Relaxed structures: Sc2InGaN4

In Sc2InGaN4, every Ga atom was replaced by B or Al. Each began in the structure of Sc2InGaN4, and the atoms and the lattice relaxed within its symmetry.

Sc2InGaN4 (Cmmm), relaxed in WC (Quantum ESPRESSO):
{"group": "Cmmm", "cell": {"a": 6.305, "b": 9.059, "c": 3.134}, "sites": [["Ga", "2c", 0, 0.5, 0.5], ["In", "2d", 0, 0, 0.5], ["N", "4g", 0.2271, 0.5, 0], ["N", "4j", 0, 0.2492, 0.5], ["Sc", "4e", 0.25, 0.25, 0]]}

Sc2InGaN4 (Cmmm), relaxed in r2SCAN+rVV10 (VASP):
{"group": "Cmmm", "cell": {"a": 6.325, "b": 9.059, "c": 3.145}, "sites": [["Ga", "2c", 0, 0.5, 0.5], ["In", "2d", 0, 0, 0.5], ["N", "4g", 0.2277, 0.5, 0], ["N", "4j", 0, 0.2501, 0.5], ["Sc", "4e", 0.25, 0.25, 0]]}

Sc2InGaN4 (Cmmm), relaxed in LDA (CP2K):
{"group": "Cmmm", "cell": {"a": 6.26, "b": 8.983, "c": 3.11}, "sites": [["Ga", "2c", 0, 0.5, 0.5], ["In", "2d", 0, 0, 0.5], ["N", "4g", 0.2263, 0.5, 0], ["N", "4j", 0, 0.2498, 0.5], ["Sc", "4e", 0.25, 0.25, 0]]}

Sc2InBN4 (Cmmm), unstable to distortion according to a learned potential, relaxed in r2SCAN+rVV10 (VASP):
{"group": "Cmmm", "cell": {"a": 6.239, "b": 9.415, "c": 2.91}, "sites": [["B", "2c", 0, 0.5, 0.5], ["In", "2d", 0, 0, 0.5], ["N", "4g", 0.183, 0.5, 0], ["N", "4j", 0, 0.2286, 0.5], ["Sc", "4e", 0.25, 0.25, 0]]}

Sc2InBN4 (Cmmm), unstable to distortion according to a learned potential, relaxed in LDA (CP2K):
{"group": "Cmmm", "cell": {"a": 6.186, "b": 9.238, "c": 2.874}, "sites": [["B", "2c", 0, 0.5, 0.5], ["In", "2d", 0, 0, 0.5], ["N", "4g", 0.1798, 0.5, 0], ["N", "4j", 0, 0.2323, 0.5], ["Sc", "4e", 0.25, 0.25, 0]]}

Sc2InAlN4 (Cmmm), relaxed in WC (Quantum ESPRESSO):
{"group": "Cmmm", "cell": {"a": 6.268, "b": 8.905, "c": 3.116}, "sites": [["Al", "2c", 0, 0.5, 0.5], ["In", "2d", 0, 0, 0.5], ["N", "4g", 0.2254, 0.5, 0], ["N", "4j", 0, 0.2589, 0.5], ["Sc", "4e", 0.25, 0.25, 0]]}

Sc2InAlN4 (Cmmm), relaxed in r2SCAN+rVV10 (VASP):
{"group": "Cmmm", "cell": {"a": 6.285, "b": 8.912, "c": 3.124}, "sites": [["Al", "2c", 0, 0.5, 0.5], ["In", "2d", 0, 0, 0.5], ["N", "4g", 0.2254, 0.5, 0], ["N", "4j", 0, 0.2593, 0.5], ["Sc", "4e", 0.25, 0.25, 0]]}
